Relaxed structures: Ni3Te2

Biaxial strain was applied to Ni3Te2 in the (001) plane. Positive strain is tensile. The atoms and the rest of the lattice relaxed, so that the only stress is the imposed one.

Ni3Te2 (P21/m), relaxed in PBEsol (GPAW):
{"group": "P2_1/m", "cell": {"a": 6.002, "b": 3.74, "c": 7.416, "beta": 91.82}, "sites": [["Ni", "2e", 0.0063, 0.25, 0.1224], ["Ni", "2e", 0.0084, 0.75, 0.3702], ["Ni", "2e", 0.2906, 0.75, 0.6367], ["Te", "2e", 0.2839, 0.25, 0.8825], ["Te", "2e", 0.2882, 0.25, 0.3829]]}

Ni3Te2 (P21/m), relaxed in revPBE (SIESTA):
{"group": "P2_1/m", "cell": {"a": 6.197, "b": 3.818, "c": 7.554, "beta": 91.72}, "sites": [["Ni", "2e", 0.0063, 0.25, 0.1229], ["Ni", "2e", 0.0092, 0.75, 0.3693], ["Ni", "2e", 0.2772, 0.75, 0.6368], ["Te", "2e", 0.2851, 0.25, 0.8845], ["Te", "2e", 0.2915, 0.25, 0.3826]]}

Ni3Te2 (P21/m), -0.5% biaxial strain in the (001) plane, relaxed in PBEsol (GPAW):
{"group": "P2_1/m", "cell": {"a": 5.972, "b": 3.722, "c": 7.447, "beta": 91.85}, "sites": [["Ni", "2e", 0.0071, 0.25, 0.1223], ["Ni", "2e", 0.0083, 0.75, 0.3699], ["Ni", "2e", 0.2905, 0.75, 0.6374], ["Te", "2e", 0.2851, 0.25, 0.8828], ["Te", "2e", 0.2883, 0.25, 0.383]]}

Ni3Te2 (P21/m), -0.5% biaxial strain in the (001) plane, relaxed in revPBE (SIESTA):
{"group": "P2_1/m", "cell": {"a": 6.166, "b": 3.799, "c": 7.59, "beta": 91.67}, "sites": [["Ni", "2e", 0.0072, 0.25, 0.1227], ["Ni", "2e", 0.0098, 0.75, 0.3689], ["Ni", "2e", 0.2778, 0.75, 0.6375], ["Te", "2e", 0.286, 0.25, 0.8844], ["Te", "2e", 0.2913, 0.25, 0.3828]]}

Ni3Te2 (P21/m), +0.5% biaxial strain in the (001) plane, relaxed in PBEsol (GPAW):
{"group": "P2_1/m", "cell": {"a": 6.032, "b": 3.759, "c": 7.385, "beta": 91.79}, "sites": [["Ni", "2e", 0.0055, 0.25, 0.1227], ["Ni", "2e", 0.0085, 0.75, 0.3706], ["Ni", "2e", 0.2908, 0.75, 0.636], ["Te", "2e", 0.2825, 0.25, 0.8821], ["Te", "2e", 0.288, 0.25, 0.3828]]}

Ni3Te2 (P21/m), +0.5% biaxial strain in the (001) plane, relaxed in revPBE (SIESTA):
{"group": "P2_1/m", "cell": {"a": 6.228, "b": 3.837, "c": 7.514, "beta": 91.68}, "sites": [["Ni", "2e", 0.0057, 0.25, 0.1228], ["Ni", "2e", 0.0097, 0.75, 0.369], ["Ni", "2e", 0.2761, 0.75, 0.6361], ["Te", "2e", 0.2845, 0.25, 0.8841], ["Te", "2e", 0.2915, 0.25, 0.3829]]}

Ni3Te2 (P21/m), +1% biaxial strain in the (001) plane, relaxed in PBEsol (GPAW):
{"group": "P2_1/m", "cell": {"a": 6.062, "b": 3.778, "c": 7.355, "beta": 91.75}, "sites": [["Ni", "2e", 0.0048, 0.25, 0.1229], ["Ni", "2e", 0.0086, 0.75, 0.371], ["Ni", "2e", 0.2909, 0.75, 0.6353], ["Te", "2e", 0.2812, 0.25, 0.8817], ["Te", "2e", 0.2879, 0.25, 0.3827]]}

Ni3Te2 (P21/m), +1% biaxial strain in the (001) plane, relaxed in revPBE (SIESTA):
{"group": "P2_1/m", "cell": {"a": 6.259, "b": 3.856, "c": 7.49, "beta": 91.55}, "sites": [["Ni", "2e", 0.0058, 0.25, 0.1228], ["Ni", "2e", 0.0099, 0.75, 0.3691], ["Ni", "2e", 0.2746, 0.75, 0.6353], ["Te", "2e", 0.2833, 0.25, 0.883], ["Te", "2e", 0.291, 0.25, 0.3826]]}

Ni3Te2 (P21/m), +1% biaxial strain in the (001) plane, other dimensions held, relaxed in PBEsol (GPAW):
{"group": "P2_1/m", "cell": {"a": 6.062, "b": 3.778, "c": 7.416, "beta": 91.84}, "sites": [["Ni", "2e", 0.0058, 0.25, 0.1234], ["Ni", "2e", 0.0087, 0.75, 0.3714], ["Ni", "2e", 0.29, 0.75, 0.6354], ["Te", "2e", 0.2794, 0.25, 0.8812], ["Te", "2e", 0.2877, 0.25, 0.3834]]}

Ni3Te2 (P21/m), +1% biaxial strain in the (001) plane, other dimensions held, relaxed in revPBE (SIESTA):
{"group": "P2_1/m", "cell": {"a": 6.259, "b": 3.856, "c": 7.555, "beta": 91.72}, "sites": [["Ni", "2e", 0.0068, 0.25, 0.1231], ["Ni", "2e", 0.0098, 0.75, 0.37], ["Ni", "2e", 0.2736, 0.75, 0.6363], ["Te", "2e", 0.2817, 0.25, 0.8828], ["Te", "2e", 0.2905, 0.25, 0.383]]}
